Computed properties of Ti2TaAlIr4Co8 (Fmm2)

Ti2TaAlIr4Co8 was modelled from TiTaIr2Co4 (Pmm2; itself made from TaCo3 by substitution) by replacing 50% of the Ta by Al in an ordered pattern.

How was it computed?
VASP relaxed the cell in PBEsol, with PBE PAW potentials (Al, Ti_sv, Co, Ta_pv, Ir), a 450 eV cutoff, Gaussian smearing of 0.1 eV. A copy was also relaxed with the machine-learned potential MACE-MPA-0.

Computing times, on virtual CPUs of a shared Intel Xeon server
Method | k-points | One run
PBEsol (VASP) | 6×6×6 | 5.3 min on 16 CPUs
r2SCAN (VASP) | 6×6×6 | 14 min on 16 CPUs
MACE-MPA-0 | n/a | 1.1 s on 1 CPU
One run is the wall time to compute the 16-atom cell from scratch, at fixed geometry with those k-points, plus any analysis of its bands, orbitals and charges, which differs between methods.

Bulk Ti2TaAlIr4Co8 was computed with parallel spins. At its relaxed geometry under PBEsol, one antiparallel start ends within 15 meV per magnetic atom, so the true order is left open.

What does the calculation predict?
Property | Method and value
Formation energy (eV/atom) | PBEsol gives −0.399, MACE-MPA-0 gives −0.379
Spin moment per atom (μB) | PBEsol gives 0.16
Volume per atom (Å³) | PBEsol gives 12.18, MACE-MPA-0 gives 12.79
Bulk modulus (GPa) | MACE-MPA-0 gives 235

It has no band gap in PBEsol, and the states at the Fermi level are mainly Co d. r2SCAN in the program VASP disagrees on the spin moment per atom, giving 0.61 μB. GAM in the program VASP disagrees on the spin moment per atom, giving 0.61 μB.

What is known of its stability?
At 0 K, MACE-MPA-0 finds no imaginary vibration in a supercell of 64 atoms. Its PBEsol energy of mixing from TiTaIr2Co4 and TiAlIr2Co4 in the Pmm2 structure is +10 meV/atom.

Where are the atoms?
The crystal is orthorhombic (Fmm2). Its primitive cell in extended XYZ format, in Å:
16
Lattice="-3.6452 3.6838 0 -3.6452 -3.6838 0 3.6452 0 7.2547" pbc="T T T"
Ti 0 0 3.769
Ti -3.645 0 3.604
Co 0 1.87 5.499
Co 0 -1.87 5.499
Co 1.852 0 5.488
Co -1.852 0 5.488
Co -1.823 1.842 7.199
Co -1.823 -1.842 7.199
Co -3.645 -1.839 1.769
Co -3.645 1.839 1.769
Al -3.645 0 7.179
Ta 0 0 7.191
Ir -5.52 0 1.748
Ir -1.771 0 1.748
Ir -1.823 -1.842 3.698
Ir -1.823 1.842 3.698